Relaxed structures: SrRuOsO6

Films of SrRuOsO6 with (11-20) faces were cut to different thicknesses. Each has the bulk's composition, and bare surfaces. The in-plane lattice was held at the bulk's, and all atoms relaxed.

SrRuOsO6 (P312), spin-polarized, relaxed in PBEsol (doubtful):
{"group": "P312", "cell": {"a": 5.261, "c": 5.118}, "sites": [["O", "6l", 0.3833, 0.0056, 0.2995], ["Os", "1f", "2/3", "1/3", 0.5], ["Ru", "1d", "1/3", "2/3", 0.5], ["Sr", "1a", 0, 0, 0]]}

The (11-20) surface of SrRuOsO6 (P312), 5.3 Å film, spin-polarized, relaxed in PBEsol:
18
Lattice="5.1176 0 0 0 9.1131 0 0 0 17.6732" pbc="T T F"
O 4.029 2.644 6.572
O 3.857 6.347 6.735
O 2.279 0.038 7.182
Sr 0.272 4.592 7.25
Os 3.34 1.497 7.698
Ru 3.264 7.635 7.784
O 4.514 9.112 7.987
O 1.746 2.715 8.053
O 1.632 6.429 8.161
O 3.486 1.873 9.513
O 3.372 7.271 9.62
O 0.604 4.555 9.686
Ru 1.853 3.079 9.889
Os 1.777 6.053 9.975
Sr 4.845 0.035 10.423
O 2.838 4.595 10.491
O 1.26 1.79 10.939
O 1.089 7.201 11.102

The (11-20) surface of SrRuOsO6 (P312), 7.9 Å film, spin-polarized, relaxed in PBEsol:
27
Lattice="5.1176 0 0 0 9.1131 0 0 0 20.3032" pbc="T T F"
O 1.541 2.469 6.348
O 3.961 6.342 6.734
O 3.213 0.069 6.792
Ru 2.904 7.485 7.549
Os 2.149 1.414 7.591
Sr 0.141 4.485 7.824
O 1.31 8.983 8.108
O 1.629 6.297 8.393
O 3.507 1.974 8.719
O 1.166 2.489 8.968
O 3.643 7.617 9.308
O 3.595 4.687 9.589
Sr 0 0.445 10.152
Ru 2.559 3.151 10.152
Os 2.559 6.25 10.152
O 1.523 4.687 10.714
O 1.475 7.617 10.995
O 3.952 2.489 11.335
O 1.61 1.974 11.584
O 3.489 6.297 11.91
O 3.807 8.983 12.195
Sr 4.977 4.485 12.479
Os 2.969 1.414 12.713
Ru 2.213 7.485 12.754
O 1.905 0.069 13.511
O 1.156 6.342 13.569
O 3.577 2.469 13.955

The (11-20) surface of SrRuOsO6 (P312), 10.5 Å film, spin-polarized, relaxed in PBEsol:
36
Lattice="5.1176 0 0 0 9.1131 0 0 0 22.9331" pbc="T T F"
O 3.722 2.623 6.31
O 3.81 6.284 6.707
O 2.055 0.012 7.233
O 4.423 0.004 7.448
Os 3.221 1.496 7.493
Ru 3.186 7.602 7.639
Sr 0.327 4.579 8.035
O 1.743 2.444 8.363
O 1.621 6.64 8.504
O 3.933 1.842 9.182
O 3.51 4.641 9.388
O 3.77 7.41 9.395
Sr 0.511 9.103 9.611
Ru 2.597 3.053 10.075
Os 2.494 6.08 10.183
O 1.307 4.575 10.381
O 1.778 1.576 11.062
O 1.63 7.496 11.139
O 3.488 2.939 11.795
O 3.339 6.133 11.871
O 3.811 0.019 12.552
Os 2.623 1.523 12.75
Ru 2.52 7.609 12.858
Sr 4.606 4.546 13.322
O 1.608 0.085 13.545
O 1.348 2.853 13.539
O 1.185 6.399 13.751
O 3.497 2.084 14.429
O 3.375 7.001 14.57
Sr 4.791 0.023 14.899
Ru 1.932 3.046 15.294
Os 1.896 6.052 15.44
O 0.694 4.56 15.485
O 3.062 4.568 15.7
O 1.308 1.728 16.227
O 1.395 7.18 16.623
